Relaxed structures: MoN

Biaxial strain was applied to MoN in the (0001) plane. Positive strain is tensile. The atoms and the rest of the lattice relaxed, so that the only stress is the imposed one.

MoN (P63mc), -0.8% biaxial strain in the (0001) plane, relaxed in r2SCAN (VASP):
{"group": "P6_3mc", "cell": {"a": 5.703, "c": 5.667}, "sites": [["Mo", "2a", 0, 0, 0.4859], ["Mo", "6c", 0.0267, 0.5133, 0.9924], ["N", "2b", "1/3", "2/3", 0.7175], ["N", "6c", 0.1665, 0.3331, 0.2488]]}

MoN (P63mc), -0.8% biaxial strain in the (0001) plane, relaxed in PBEsol (Quantum ESPRESSO):
{"group": "P6_3mc", "cell": {"a": 5.644, "c": 5.645}, "sites": [["Mo", "2a", 0, 0, 0.4858], ["Mo", "6c", 0.0194, 0.5097, 0.9924], ["N", "2b", "1/3", "2/3", 0.7229], ["N", "6c", 0.1666, 0.3332, 0.247]]}

MoN (P63mc), +0.8% biaxial strain in the (0001) plane, relaxed in r2SCAN (VASP):
{"group": "P6_3mc", "cell": {"a": 5.795, "c": 5.613}, "sites": [["Mo", "2a", 0, 0, 0.4861], ["Mo", "6c", 0.0304, 0.5152, 0.9924], ["N", "2b", "1/3", "2/3", 0.7164], ["N", "6c", 0.1662, 0.3325, 0.2491]]}

MoN (P63mc), +0.8% biaxial strain in the (0001) plane, relaxed in PBEsol (Quantum ESPRESSO):
{"group": "P6_3mc", "cell": {"a": 5.735, "c": 5.591}, "sites": [["Mo", "2a", 0, 0, 0.4857], ["Mo", "6c", 0.0238, 0.5119, 0.9924], ["N", "2b", "1/3", "2/3", 0.7206], ["N", "6c", 0.1664, 0.3328, 0.2478]]}

MoN (P63mc), +1.6% biaxial strain in the (0001) plane, relaxed in r2SCAN (VASP):
{"group": "P6_3mc", "cell": {"a": 5.841, "c": 5.585}, "sites": [["Mo", "2a", 0, 0, 0.4862], ["Mo", "6c", 0.0322, 0.5161, 0.9924], ["N", "2b", "1/3", "2/3", 0.716], ["N", "6c", 0.1661, 0.3321, 0.2492]]}

MoN (P63mc), +1.6% biaxial strain in the (0001) plane, relaxed in PBEsol (Quantum ESPRESSO):
{"group": "P6_3mc", "cell": {"a": 5.781, "c": 5.565}, "sites": [["Mo", "2a", 0, 0, 0.4858], ["Mo", "6c", 0.0258, 0.5129, 0.9924], ["N", "2b", "1/3", "2/3", 0.7197], ["N", "6c", 0.1663, 0.3325, 0.2481]]}

MoN (P63mc), +1.6% biaxial strain in the (0001) plane, other dimensions held, relaxed in r2SCAN (VASP):
{"group": "P6_3mc", "cell": {"a": 5.841, "c": 5.64}, "sites": [["Mo", "2a", 0, 0, 0.4849], ["Mo", "6c", 0.032, 0.516, 0.9929], ["N", "2b", "1/3", "2/3", 0.7172], ["N", "6c", 0.1661, 0.3323, 0.2488]]}

MoN (P63mc), +1.6% biaxial strain in the (0001) plane, other dimensions held, relaxed in PBEsol (Quantum ESPRESSO):
{"group": "P6_3mc", "cell": {"a": 5.781, "c": 5.618}, "sites": [["Mo", "2a", 0, 0, 0.4846], ["Mo", "6c", 0.0253, 0.5127, 0.9928], ["N", "2b", "1/3", "2/3", 0.7209], ["N", "6c", 0.1663, 0.3326, 0.2477]]}
